Relaxed structures: Bi2Sb2Se3Te3

A uniaxial stress strained Bi2Sb2Se3Te3 along [010]. Positive strain is tensile. Indices refer to the conventional cell of the ordered crystal (Cm). On the hexagonal axes of the simpler crystal in which Se and Te aren't told apart, [010] is of the type <11-20>. The atoms and the rest of the lattice relaxed, so that the only stress is the imposed one.

Bi2Sb2Se3Te3 (Cm), relaxed in PBE+D3(BJ) (VASP):
{"group": "Cm", "cell": {"a": 19.624, "b": 4.21, "c": 7.29, "beta": 97.15}, "sites": [["Bi", "2a", 0.3923, 0, 0.7972], ["Bi", "2a", 0.3949, 0.5, 0.2981], ["Sb", "2a", 0.104, 0.5, 0.2071], ["Sb", "2a", 0.1058, 0, 0.6954], ["Se", "2a", 0.1807, 0, 0.3942], ["Se", "2a", 0.3132, 0.5, 0.602], ["Se", "2a", 0.3139, 0, 0.107], ["Te", "2a", 0, 0.5, 0.5018], ["Te", "2a", 0.0026, 0, 0.9996], ["Te", "2a", 0.1926, 0.5, 0.8978]]}

Bi2Sb2Se3Te3 (Cm), -1% uniaxial strain along [010], relaxed in PBE+D3(BJ) (VASP):
{"group": "Cm", "cell": {"a": 19.685, "b": 4.168, "c": 7.311, "beta": 96.78}, "sites": [["Bi", "2a", 0.3925, 0, 0.797], ["Bi", "2a", 0.395, 0.5, 0.2979], ["Sb", "2a", 0.1039, 0.5, 0.2073], ["Sb", "2a", 0.1057, 0, 0.6957], ["Se", "2a", 0.1806, 0, 0.3942], ["Se", "2a", 0.3133, 0.5, 0.6019], ["Se", "2a", 0.314, 0, 0.1068], ["Te", "2a", 0.0001, 0.5, 0.5018], ["Te", "2a", 0.0026, 0, 0.9996], ["Te", "2a", 0.1925, 0.5, 0.8977]]}

Bi2Sb2Se3Te3 (Cm), -2% uniaxial strain along [010], relaxed in PBE+D3(BJ) (VASP):
{"group": "Cm", "cell": {"a": 19.745, "b": 4.126, "c": 7.332, "beta": 96.41}, "sites": [["Bi", "2a", 0.3926, 0, 0.7968], ["Bi", "2a", 0.395, 0.5, 0.2977], ["Sb", "2a", 0.1039, 0.5, 0.2075], ["Sb", "2a", 0.1055, 0, 0.6962], ["Se", "2a", 0.1805, 0, 0.3943], ["Se", "2a", 0.3133, 0.5, 0.6018], ["Se", "2a", 0.314, 0, 0.1067], ["Te", "2a", 0.0001, 0.5, 0.5018], ["Te", "2a", 0.0026, 0, 0.9996], ["Te", "2a", 0.1924, 0.5, 0.8977]]}

Bi2Sb2Se3Te3 (Cm), -3% uniaxial strain along [010], relaxed in PBE+D3(BJ) (VASP):
{"group": "Cm", "cell": {"a": 19.814, "b": 4.084, "c": 7.347, "beta": 96.06}, "sites": [["Bi", "2a", 0.3927, 0, 0.7967], ["Bi", "2a", 0.3951, 0.5, 0.2973], ["Sb", "2a", 0.1038, 0.5, 0.2076], ["Sb", "2a", 0.1054, 0, 0.6966], ["Se", "2a", 0.1805, 0, 0.3943], ["Se", "2a", 0.3134, 0.5, 0.6018], ["Se", "2a", 0.3139, 0, 0.1066], ["Te", "2a", 0.0002, 0.5, 0.5018], ["Te", "2a", 0.0026, 0, 0.9996], ["Te", "2a", 0.1924, 0.5, 0.8977]]}

Bi2Sb2Se3Te3 (Cm), -3% uniaxial strain along [010], other dimensions held, relaxed in PBE+D3(BJ) (VASP):
{"group": "Cm", "cell": {"a": 19.622, "b": 4.084, "c": 7.29, "beta": 97.14}, "sites": [["Bi", "2a", 0.3919, 0, 0.7939], ["Bi", "2a", 0.3946, 0.5, 0.2959], ["Sb", "2a", 0.1049, 0.5, 0.2104], ["Sb", "2a", 0.1059, 0, 0.6993], ["Se", "2a", 0.1824, 0, 0.3996], ["Se", "2a", 0.3111, 0.5, 0.596], ["Se", "2a", 0.3125, 0, 0.102], ["Te", "2a", 0.0002, 0.5, 0.5015], ["Te", "2a", 0.0025, 0, 0.9993], ["Te", "2a", 0.1939, 0.5, 0.9021]]}
